Relaxed structures: GeSe

Shear strain was applied to GeSe between [1-100] and [11-20]. The strain is the decrease of the right angle between them, in hundredths of a radian. Only the atoms relaxed in the strained cells.

GeSe (R-3m), relaxed in rVV10 (our DFT code):
{"group": "R-3m", "cell": {"a": 3.861, "c": 23.464}, "sites": [["Ge", "6c", 0, 0, 0.1206], ["Se", "6c", 0, 0, 0.3961]]}

GeSe (R-3m), relaxed in LDA (GPAW):
{"group": "R-3m", "cell": {"a": 3.73, "c": 21.803}, "sites": [["Ge", "6c", 0, 0, 0.1244], ["Se", "6c", 0, 0, 0.3965]]}

GeSe (R-3m), relaxed in vdW-DF3-opt2 (Quantum ESPRESSO):
{"group": "R-3m", "cell": {"a": 3.792, "c": 22.919}, "sites": [["Ge", "6c", 0, 0, 0.1232], ["Se", "6c", 0, 0, 0.3975]]}

GeSe (R-3m), +1.2% shear strain between [1-100] and [11-20], relaxed in r2SCAN+rVV10 (our DFT code):
{"group": "P-1", "cell": {"a": 3.737, "b": 3.757, "c": 8.046, "alpha": 76.59, "beta": 76.62, "gamma": 60.52}, "sites": [["Ge", "2i", 0.125, 0.1282, 0.6244], ["Se", "2i", 0.4011, 0.404, 0.7967]]}

GeSe (R-3m), +1.2% shear strain between [1-100] and [11-20], relaxed in rVV10 (our DFT code):
{"group": "P-1", "cell": {"a": 3.841, "b": 3.861, "c": 8.135, "alpha": 76.37, "beta": 76.39, "gamma": 60.52}, "sites": [["Ge", "2i", 0.1205, 0.1233, 0.6382], ["Se", "2i", 0.3961, 0.399, 0.8117]]}

GeSe (R-3m), +2.4% shear strain between [1-100] and [11-20], relaxed in r2SCAN+rVV10 (our DFT code):
{"group": "P-1", "cell": {"a": 3.718, "b": 3.757, "c": 8.043, "alpha": 76.68, "beta": 76.73, "gamma": 61.03}, "sites": [["Ge", "2i", 0.1244, 0.1312, 0.6245], ["Se", "2i", 0.4009, 0.4069, 0.7969]]}

GeSe (R-3m), +2.4% shear strain between [1-100] and [11-20], relaxed in rVV10 (our DFT code):
{"group": "P-1", "cell": {"a": 3.821, "b": 3.861, "c": 8.132, "alpha": 76.46, "beta": 76.51, "gamma": 61.03}, "sites": [["Ge", "2i", 0.12, 0.1261, 0.6382], ["Se", "2i", 0.3959, 0.402, 0.8117]]}

GeSe (R-3m), +2.4% shear strain between [1-100] and [11-20], relaxed in LDA (CP2K):
{"group": "P-1", "cell": {"a": 3.69, "b": 3.729, "c": 7.676, "alpha": 76.14, "beta": 76.19, "gamma": 61.03}, "sites": [["Ge", "2i", 0.1233, 0.1287, 0.6276], ["Se", "2i", 0.3972, 0.4024, 0.8082]]}

GeSe (R-3m), +3.6% shear strain between [1-100] and [11-20], relaxed in r2SCAN+rVV10 (our DFT code) (doubtful):
{"group": "P-1", "cell": {"a": 3.699, "b": 3.758, "c": 8.04, "alpha": 76.77, "beta": 76.85, "gamma": 61.56}, "sites": [["Ge", "2i", 0.1236, 0.1346, 0.6246], ["Se", "2i", 0.4007, 0.4099, 0.797]]}

GeSe (R-3m), +3.6% shear strain between [1-100] and [11-20], relaxed in rVV10 (our DFT code):
{"group": "P-1", "cell": {"a": 3.801, "b": 3.862, "c": 8.129, "alpha": 76.55, "beta": 76.63, "gamma": 61.56}, "sites": [["Ge", "2i", 0.1192, 0.129, 0.6382], ["Se", "2i", 0.3957, 0.405, 0.8117]]}

GeSe (R-3m), +3.6% shear strain between [1-100] and [11-20], relaxed in LDA (GPAW):
{"group": "P-1", "cell": {"a": 3.671, "b": 3.73, "c": 7.577, "alpha": 76.05, "beta": 76.13, "gamma": 61.56}, "sites": [["Ge", "2i", 0.1232, 0.1297, 0.627], ["Se", "2i", 0.3965, 0.4037, 0.8105]]}

GeSe (R-3m), +3.6% shear strain between [1-100] and [11-20], relaxed in vdW-DF3-opt2 (Quantum ESPRESSO):
{"group": "P-1", "cell": {"a": 3.733, "b": 3.792, "c": 7.935, "alpha": 76.47, "beta": 76.55, "gamma": 61.56}, "sites": [["Ge", "2i", 0.1223, 0.1299, 0.6308], ["Se", "2i", 0.3974, 0.4054, 0.8078]]}
